Computed properties of WMoRhCu (Pmmm)

This crystal was built from WMoRhPt (Pmmm) by replacing Pt by Cu.

How was it computed?
Our DFT code relaxed the cell in r2SCAN, with our DFT code's soft PAW datasets, plane waves to 500 eV, Gaussian smearing of 0.1 eV. A copy was also relaxed with the hybrid HSE06 (our DFT code).

Computing times, on virtual CPUs of a shared AMD EPYC server
Method | k-points | One run
r2SCAN (our DFT code) | 9×9×9 | 44 s on 1 CPU
MS2 (GPAW) | 9×9×9 | not given
HSE06 (our DFT code) | 7×7×7 | 41 s on 2 CPUs
One run is the wall time to compute the 4-atom cell from scratch, at fixed geometry with those k-points, plus any analysis of its bands, orbitals and charges, which differs between methods.

The plasma energy is the unscreened one, from the bands' slopes on the Fermi surface, which was sampled on a fine grid of its own, and not on the k-mesh. It is not the plasmon's energy, which is shifted by transitions between bands. Among metals that have been measured, Drude fits to optical data mostly come within 10% of such values for simple and noble metals. They are up to about 40% lower for transition metals and their compounds, and lower still for strongly correlated ones. The mean over directions is a root mean square. Spin-orbit coupling can matter with W: in tests on metals with 5d elements, it lowered the plasma energy by 5% typically and 17% at most. The resistivity is only the part that phonons cause in a perfect, ordered crystal, by the Boltzmann equation with harmonic phonons and no thermal expansion. In tests, half of 74 compounds measured 1.1 to 2 times r2SCAN's value, or 1.2 to 2.1 times PBEsol's, in part from their defects. A quarter measured more, carbides often several times as much, and a few about a third less than was computed. Spin-orbit coupling is left out, and can matter with W: in tests with Ta, W, Re, Ir and Pt, leaving it out put the resistivity 4 to 36% low. With a mean free path under about 3 nm a real metal's resistivity begins to saturate. That is left out, and may be why PBEsol puts titanium's and vanadium's about 25% high. Vanadium's is 60% high in r2SCAN, which makes its coupling too strong. The mean over directions is the inverse of the mean conductivity, and is near a polycrystal's value. HSE06 tends to make a metal's bands too wide and its moments too large, so a GGA is often nearer to measurement.

Where are the atoms?
The crystal is orthorhombic, Pmmm (No. 47), with a = 3.696 Å, b = 3.842 Å, c = 3.980 Å. Its sites are Mo 1f (1/2, 1/2, 0); Rh 1d (1/2, 0, 1/2); W 1a (0, 0, 0); Cu 1g (0, 1/2, 1/2).

What is known of its stability?
At 0 K, r2SCAN finds no imaginary vibration in a supercell of 192 atoms, though the machine-learned potential MACE-MPA-0 finds it unstable, with imaginary vibration in a supercell of 32 atoms (down to 28i cm⁻¹). In r2SCAN it is unstable against its elements.

What does the calculation predict?
Property | Method and value
Formation energy (eV/atom) | r2SCAN gives 0.118, HSE06 gives 0.164
Volume per atom (Å³) | r2SCAN gives 14.13, HSE06 gives 14.03
Resistivity from phonons at 300 K (mean over directions), in μΩ cm | r2SCAN gives 34.7
Drude plasma energy (mean over directions), in eV | r2SCAN gives 5.97

It has no band gap in r2SCAN, and the states at the Fermi level are mainly Mo d, Rh d and W d. It has none in HSE06 either.